Relaxed structures: Sb4O5Cl2

In Sb4O5Cl2, one Cl atom in 8 was replaced by F, S or Br. All runs used one cell of 44 atoms, in which the atoms and the lattice relaxed.

Sb4O5Cl2 (P21/c), relaxed in HSE06:
{"group": "P2_1/c", "cell": {"a": 6.325, "b": 5.176, "c": 13.908, "beta": 95.0}, "sites": [["Cl", "4e", 0.4737, 0.694, 0.3883], ["O", "2a", 0, 0, 0], ["O", "4e", 0.0686, 0.6768, 0.7148], ["O", "4e", 0.0696, 0.5022, 0.9193], ["Sb", "4e", 0.1871, 0.7203, 0.0388], ["Sb", "4e", 0.1947, 0.1015, 0.2957]]}

F substituting for Cl in Sb4O5Cl2 (P21/c), 1 in 8, relaxed in HSE06:
44
Lattice="-6.3284 5.1486 -0.0158 -6.3749 -5.2056 -0.064 4.6944 0.0821 13.5942" pbc="T T T"
O -12.695 -0.055 -0.069
O -6.354 -0.028 -0.015
Sb -5.241 -1.483 0.548
Sb -5.231 3.693 0.582
O -6.909 -2.646 1.046
O -6.919 2.541 1.103
Cl -9.524 1.003 1.492
Cl -3.146 1.04 1.504
Sb -7.9 -2.068 2.711
Sb -1.577 -2.049 2.786
O -6.186 -0.987 2.863
O -6.247 4.26 2.901
O -0.897 1.695 3.947
Sb -5.569 -4.68 3.988
O -7.257 1.689 3.961
Sb -5.346 0.31 4.072
F -4.28 -1.179 4.907
Cl -3.93 3.651 5.193
O -6.534 -0.039 5.665
O -0.183 0.055 5.736
Sb -8.141 1.178 5.876
Sb -1.895 1.156 6.134
O -0.922 -2.476 6.693
O -0.956 2.665 6.8
Sb 0.258 -1.152 7.425
Sb -6.187 -1.186 7.486
O -7.737 0.066 7.834
O -1.389 0.053 7.876
Cl -4.191 -3.704 8.335
Cl -4.119 1.457 8.285
Sb -8.814 -0.465 9.435
Sb -2.412 -0.495 9.52
O -7.09 -1.7 9.558
O -0.731 -1.677 9.622
O -1.768 -4.233 10.639
O -1.727 0.937 10.66
Sb -6.41 2.041 10.784
Sb -0.064 2.084 10.837
Cl -4.843 -0.997 12.032
Cl 1.547 -0.991 12.031
O -1.101 -2.513 12.441
O -1.1 2.667 12.484
Sb -2.778 -3.678 12.947
Sb -2.772 1.503 13.003

F substituting for Cl in Sb4O5Cl2 (P21/c), 1 in 8, relaxed in PBEsol:
44
Lattice="-6.2082 5.0722 -0.0394 -6.212 -5.0766 -0.04 4.593 0.0022 13.473" pbc="T T T"
O -12.134 0.19 -0.06
O -5.97 0.191 0.037
Sb -5.126 -1.435 0.623
Sb -5.156 3.643 0.661
O -6.872 -2.489 0.993
O -6.933 2.625 1.015
Cl -9.345 0.921 1.587
Cl -3.074 0.911 1.597
Sb -7.804 -1.974 2.711
Sb -1.636 -2.01 2.801
O -5.996 -0.947 2.778
O -6.1 4.216 2.789
O -7.093 1.633 3.907
O -0.899 1.67 3.95
Sb -5.345 -4.532 3.973
Sb -5.156 0.397 3.997
F -4.072 -1.147 4.806
Cl -3.881 3.485 5.063
O -6.288 0.007 5.643
O -0.1 0.086 5.724
Sb -8.004 1.096 5.855
Sb -1.878 1.097 6.042
O -1.142 -2.31 6.616
O -1.15 2.733 6.726
Sb -5.956 -1.195 7.413
Sb 0.265 -1.203 7.411
O -7.456 0.154 7.837
O -1.293 0.124 7.892
Cl -4.169 -3.751 8.282
Cl -4.165 1.326 8.266
Sb -2.415 -0.613 9.413
Sb -2.421 4.489 9.355
O -6.831 -1.713 9.475
O -0.651 -1.742 9.498
O -1.828 -4.253 10.62
O -1.804 0.819 10.646
Sb -6.26 1.906 10.71
Sb -0.033 1.932 10.772
Cl 1.703 -1.164 11.832
Cl -4.516 -1.168 11.87
O -1.17 -2.39 12.249
O -1.163 2.674 12.288
Sb -2.734 -3.713 12.757
Sb -2.738 1.369 12.766

F substituting for Cl in Sb4O5Cl2 (P21/c), 1 in 8, relaxed in r2SCAN:
44
Lattice="-6.3904 5.1493 0.0625 -6.3901 -5.1488 0.0664 4.5018 -0.0054 13.2435" pbc="T T T"
O -6.352 0.06 0.159
Sb -5.323 -1.441 0.762
Sb -5.342 3.711 0.797
O -6.985 -2.612 1.138
O -7.061 2.611 1.143
Cl -3.199 1.041 1.588
Cl -9.644 1.063 1.688
Sb -8.021 -2.037 2.764
Sb -1.66 -2.041 2.753
O -6.231 -0.963 2.882
O -6.338 4.316 2.86
O -0.969 1.697 3.909
O -7.314 1.704 3.972
Sb -5.591 -4.608 4.068
Sb -5.404 0.343 4.118
F -4.406 -1.2 4.959
Cl -4.092 3.618 5.091
O -0.249 0.033 5.64
O -6.636 -0.018 5.675
Sb -8.292 1.155 5.842
Sb -1.977 1.112 5.931
O -1.156 -2.417 6.578
O -1.176 2.69 6.633
Sb 0.107 -1.195 7.381
Sb -6.326 -1.192 7.474
O -7.861 0.111 7.828
O -1.479 0.09 7.787
Cl -4.317 -3.732 8.187
Cl -4.308 1.388 8.198
Sb -2.62 -0.576 9.314
Sb -2.652 4.619 9.255
O -0.886 -1.76 9.414
O -7.289 -1.739 9.496
O -1.999 -4.298 10.51
O -1.97 0.822 10.549
Sb -6.633 1.98 10.703
Sb -0.235 2 10.652
Cl 1.44 -1.134 11.685
Cl -4.95 -1.146 11.815
O -1.349 -2.493 12.181
O -1.329 2.616 12.23
Sb -2.955 -3.756 12.609
Sb -2.972 1.405 12.623
O -8.129 0.067 13.354

S substituting for Cl in Sb4O5Cl2 (P21/c), 1 in 8, spin-polarized, relaxed in HSE06:
44
Lattice="-6.3312 5.1762 -0.035 -6.3091 -5.149 -0.055 4.6839 0.0165 13.6417" pbc="T T T"
O -6.344 -0.071 -0.043
O -0.137 -0.088 0.019
Sb -5.12 -1.451 0.509
Sb -5.265 3.719 0.594
O -6.794 -2.618 1.098
O -6.875 2.487 1.111
Cl -9.612 1.051 1.486
Cl -3.207 1.134 1.513
Sb -7.768 -1.97 2.747
Sb -1.645 -2.008 2.732
O -6.277 4.293 2.858
O -6.02 -0.972 2.962
O -0.943 1.666 3.931
O -7.37 1.797 3.962
Sb -5.355 0.513 4.07
Sb 0.738 0.526 4.053
Cl -3.936 3.624 5.213
S -3.531 -0.915 5.283
O -6.579 -0.006 5.613
O -0.27 -0.041 5.702
Sb -8.162 1.279 5.875
Sb -1.965 1.08 6.205
O -7.021 2.542 6.769
O -0.81 2.526 6.763
Sb -6.194 -1.111 7.45
Sb 0.315 -1.123 7.388
O -7.823 0.02 7.794
O -1.414 -0.019 7.866
Cl -3.909 1.602 8.171
Cl -4.131 -3.598 8.372
Sb -2.419 -0.541 9.549
Sb -2.515 4.696 9.507
O -7.117 -1.666 9.589
O -0.756 -1.669 9.708
O -1.749 -4.246 10.659
O -1.751 0.902 10.692
Sb -6.414 2.035 10.774
Sb -0.089 2.079 10.829
Cl -4.83 -0.954 12.007
Cl 1.52 -0.984 12.091
O -1.003 -2.622 12.526
O -1.084 2.597 12.523
Sb -2.726 1.43 13.023
Sb -2.75 -3.681 13.063

S substituting for Cl in Sb4O5Cl2 (P21/c), 1 in 8, spin-polarized, relaxed in PBEsol:
44
Lattice="-6.2082 5.0485 -0.0489 -6.1921 -5.029 -0.0574 4.6148 0.0039 13.5049" pbc="T T T"
O -6.508 -0.254 -0.022
Sb -5.047 -1.38 0.639
Sb -5.109 3.648 0.656
O -6.593 -2.714 1.157
O -6.668 2.343 1.165
Cl -9.565 1.142 1.517
Cl -3.277 1.167 1.565
Sb -7.708 -1.893 2.642
Sb -1.635 -1.877 2.683
O -5.883 -0.893 2.813
O -6.045 4.24 2.766
O -1.006 1.66 3.948
O -7.277 1.768 3.903
Sb -5.399 -4.435 3.991
Sb -5.302 0.623 3.993
Cl -3.657 3.602 5.084
S -3.466 -0.888 5.202
O -6.542 -0.082 5.468
O -0.295 -0.147 5.581
Sb -8.1 1.266 5.869
Sb -1.902 1.107 6.023
O -6.71 -2.685 6.632
O -6.731 2.351 6.73
Sb -5.979 -1.032 7.31
Sb 0.298 -1.09 7.431
O -7.742 -0.037 7.655
O -1.449 -0.018 7.767
Cl -3.886 1.61 8.198
Cl -3.962 -3.379 8.315
Sb -2.47 -0.554 9.442
Sb -2.497 4.516 9.424
O -6.946 -1.634 9.485
O -0.694 -1.637 9.533
O -1.729 -4.15 10.622
Sb -6.166 1.961 10.642
O -1.756 0.855 10.653
Sb 0.011 1.964 10.696
Cl -4.691 -0.9 11.78
Cl 1.524 -0.907 11.837
O -0.859 -2.622 12.434
O -0.887 2.39 12.465
Sb -2.64 -3.629 12.799
Sb -2.663 1.391 12.829
O -1.883 4.795 13.399

S substituting for Cl in Sb4O5Cl2 (P21/c), 1 in 8, spin-polarized, relaxed in r2SCAN:
44
Lattice="-6.3823 5.1581 0.0722 -6.3454 -5.1136 0.0408 4.4999 0.0251 13.2662" pbc="T T T"
O -6.527 -0.121 0.126
Sb -5.238 -1.422 0.745
Sb -5.321 3.717 0.785
O -6.836 -2.689 1.2
O -6.935 2.477 1.208
Cl -9.782 1.14 1.641
Cl -3.308 1.176 1.554
Sb -1.721 -1.939 2.629
Sb -7.94 -1.964 2.728
O -6.348 4.35 2.846
O -6.125 -0.956 2.941
O -1.078 1.672 3.91
Sb -5.632 -4.557 4.046
O -7.494 1.868 3.983
Sb -5.483 0.561 4.065
Cl -3.988 3.68 5.082
S -3.651 -0.88 5.221
O -0.381 -0.085 5.568
O -6.739 0.011 5.574
Sb -8.341 1.302 5.85
Sb -2 1.126 5.955
O -7.135 -2.615 6.653
O -7.188 2.522 6.797
Sb -6.328 -1.052 7.428
Sb 0.132 -1.118 7.399
O -8.017 0.023 7.731
O -1.553 0.053 7.726
Cl -4.224 -3.545 8.246
Cl -4.105 1.597 8.166
Sb -2.647 -0.515 9.334
Sb -2.699 4.649 9.332
O -0.897 -1.658 9.442
O -7.314 -1.669 9.495
O -1.918 -4.221 10.495
O -1.942 0.86 10.561
Sb -0.215 2.044 10.63
Sb -6.571 2.061 10.676
Cl 1.368 -1.003 11.741
Cl -5.015 -0.979 11.772
O -1.195 -2.557 12.259
O -1.224 2.544 12.305
Sb -2.902 -3.676 12.63
Sb -2.926 1.436 12.667
O -2.013 5.042 13.271

Br substituting for Cl in Sb4O5Cl2 (P21/c), 1 in 8, relaxed in HSE06:
44
Lattice="-6.3781 5.1867 -0.1059 -6.361 -5.1678 -0.1391 4.885 0.0365 13.9479" pbc="T T T"
O -0.04 -0.029 0.026
Sb -5.228 -1.45 0.424
Sb -5.245 3.727 0.434
O -6.928 -2.589 0.98
O -6.901 2.538 0.996
Cl -9.54 0.997 1.332
Cl -3.188 1.024 1.46
Sb -1.571 -2.055 2.749
Sb -7.924 -2.04 2.66
O -6.298 -0.871 2.853
O -6.303 4.265 2.879
O -7.312 1.705 3.834
O -0.882 1.692 3.934
Sb -5.637 0.589 3.967
Sb 0.759 0.534 4.09
Br -3.783 -1.538 5.251
Cl -3.97 3.635 5.314
O -6.554 0.03 5.688
O -0.186 0.029 5.809
Sb -8.232 1.189 6.223
Sb -1.873 1.18 6.379
O -7.09 -2.552 6.809
O -7.08 2.609 6.804
Sb -6.009 -1.086 7.397
Sb 0.4 -1.106 7.451
O -7.677 0.052 7.91
O -1.301 0.027 8.019
Cl -3.898 -3.579 8.427
Cl -3.897 1.621 8.416
Sb -8.644 -0.477 9.608
O -6.973 -1.625 9.738
Sb -2.261 -0.493 9.724
O -0.616 -1.637 9.908
O -1.572 -4.236 10.848
O -1.583 0.961 10.841
Sb -6.308 2.104 10.917
Sb 0.063 2.103 11.025
Cl -4.699 -0.948 12.213
Cl 1.686 -0.977 12.368
O -0.896 -2.566 12.73
O -0.924 2.649 12.713
Sb -2.608 -3.688 13.271
Sb -2.599 1.481 13.267
O -1.468 0.022 13.781

Br substituting for Cl in Sb4O5Cl2 (P21/c), 1 in 8, relaxed in PBEsol:
44
Lattice="-6.286 5.0961 -0.0411 -6.2588 -5.0649 -0.063 4.667 0.0174 13.5313" pbc="T T T"
Sb -5.163 -1.366 0.643
Sb -5.174 3.709 0.652
O -6.736 -2.681 1.12
O -6.72 2.367 1.126
Cl -9.625 1.181 1.473
Cl -3.353 1.17 1.532
Sb -7.882 -1.935 2.618
Sb -1.62 -1.938 2.623
O -6.14 -0.785 2.742
O -6.125 4.25 2.769
O -7.341 1.744 3.864
O -1 1.717 3.933
Sb -5.484 -4.471 3.969
Sb -5.561 0.68 3.954
Br -3.68 -1.361 5.111
Cl -3.762 3.733 5.123
O -6.607 -0.072 5.524
O -0.322 -0.103 5.586
Sb -8.211 1.199 6.019
Sb -1.885 1.225 6.063
O -6.752 -2.672 6.71
O -6.854 2.402 6.737
Sb 0.269 -1.089 7.419
Sb -5.993 -1.04 7.376
O -7.77 -0.034 7.728
O -1.464 -0.01 7.789
Cl -3.928 -3.453 8.357
Cl -3.938 1.655 8.356
O -6.945 -1.622 9.504
Sb -2.442 -0.512 9.485
Sb -2.456 4.548 9.513
O -0.687 -1.636 9.569
O -1.683 -4.189 10.673
O -1.704 0.91 10.672
Sb -6.213 2.039 10.702
Sb 0.068 2.023 10.746
Cl -4.721 -0.893 11.823
Cl 1.535 -0.904 11.894
O -0.882 -2.608 12.471
O -0.904 2.504 12.456
Sb -2.652 -3.639 12.797
Sb -2.656 1.445 12.787
O -1.861 -0.19 13.404
O 4.377 -0.209 13.516

Br substituting for Cl in Sb4O5Cl2 (P21/c), 1 in 8, relaxed in r2SCAN:
44
Lattice="-6.4482 5.1786 0.0629 -6.4244 -5.1524 0.0426 4.5648 0.0173 13.2999" pbc="T T T"
Sb -5.374 -1.413 0.776
Sb -5.386 3.751 0.777
O -7.006 -2.647 1.155
O -6.985 2.482 1.162
Cl -3.36 1.138 1.543
Cl -9.787 1.134 1.589
Sb -1.711 -2.024 2.605
Sb -8.135 -2.021 2.705
O -6.427 -0.81 2.83
O -6.413 4.309 2.851
O -1.027 1.732 3.881
O -7.523 1.764 3.927
Sb -5.715 -4.604 4.026
Sb -5.784 0.638 4.012
Br -3.94 -1.458 5.135
Cl -4.082 3.728 5.153
O -6.806 -0.006 5.628
O -0.374 -0.043 5.577
Sb -8.46 1.192 6.046
Sb -1.988 1.211 5.98
O -7.226 -2.602 6.738
O -7.308 2.554 6.769
Sb 0.119 -1.124 7.381
Sb -6.304 -1.089 7.454
O -8.003 0.032 7.809
O -1.551 0.042 7.751
Cl -4.174 -3.634 8.292
Cl -4.177 1.57 8.281
Sb -2.608 -0.505 9.373
Sb -2.616 4.642 9.405
O -7.294 -1.675 9.523
O -0.879 -1.679 9.49
O -1.875 -4.278 10.569
O -1.898 0.907 10.562
Sb -6.594 2.094 10.734
Sb -0.151 2.074 10.676
Cl -5.032 -1.024 11.821
Cl 1.393 -1.039 11.795
O -1.201 -2.577 12.312
O -1.225 2.62 12.293
Sb -2.903 -3.708 12.625
Sb -2.903 1.455 12.619
O -1.945 -0.058 13.292
O 4.435 -0.078 13.296
